NaAgGeO3 (Pmm2)

This crystal was modelled from LiAgCO3 (Pm; itself made from Ag2CO3 by substitution) by replacing C by Ge, then replacing Li by Na.

How was it computed?
VASP relaxed the cell in PBE, with PBE PAW potentials (O, Na_pv, Ge_d, Ag), a 520 eV cutoff, Gaussian smearing of 0.1 eV. That geometry also served for the hybrid PBE0@PBE (GPAW). A copy was also relaxed with the machine-learned potential MACE-MPA-0.

Computing times, on virtual CPUs of a shared server
Method | k-points | One run
PBE (VASP) | 10×3×6 | not given
PBE0@PBE (GPAW) | 6×2×3 | 4.3 min on 6 CPUs
MACE-MPA-0 | n/a | under 1 s on 1 CPU
One run is the wall time to compute the 12-atom cell from scratch, at fixed geometry with those k-points, plus any analysis of its bands, orbitals and charges, which differs between methods.

Where are the atoms?
The crystal is orthorhombic (Pmm2). Its primitive cell in POSCAR format:
NaAgGeO3
1.0
0 0 -3.1393
0 11.1131 0
5.1196 0 -0.0001
Na Ge O Ag
2 2 6 2
Direct
0.75 0.8326 0.7006
0.75 0.1674 0.7006
0.75 0.5 0.7954
0.25 0 0.2084
0.25 0.8679 0.388
0.75 0.3637 0.6352
0.25 0.5 0.0105
0.75 0 0.998
0.25 0.1321 0.388
0.75 0.6363 0.6352
0.25 0.3288 0.2701
0.25 0.6712 0.2701

Na has 4 O at 2.21 to 2.40 Å; Ag has 4 O at 2.27 to 2.47 Å; Ge has 4 O at 1.72 to 1.92 Å.

What does the calculation predict?
Property | Method and value
Band gap (eV) | PBE gives 0.44, PBE0@PBE gives 2.55
Formation energy (eV/atom) | PBE gives −1.216, MACE-MPA-0 gives −1.349
Volume per atom (Å³) | PBE gives 14.88, MACE-MPA-0 gives 14.93
Bulk modulus (GPa) | MACE-MPA-0 gives 56
Harmonic-mean electron mass (m_e) | PBE gives 0.324

In PBE the gap is indirect; the valence edge is mainly Ag d and O p.

What is known of its stability?
At 0 K, MACE-MPA-0 finds it unstable, with imaginary vibration in a supercell of 48 atoms (down to 34i cm⁻¹).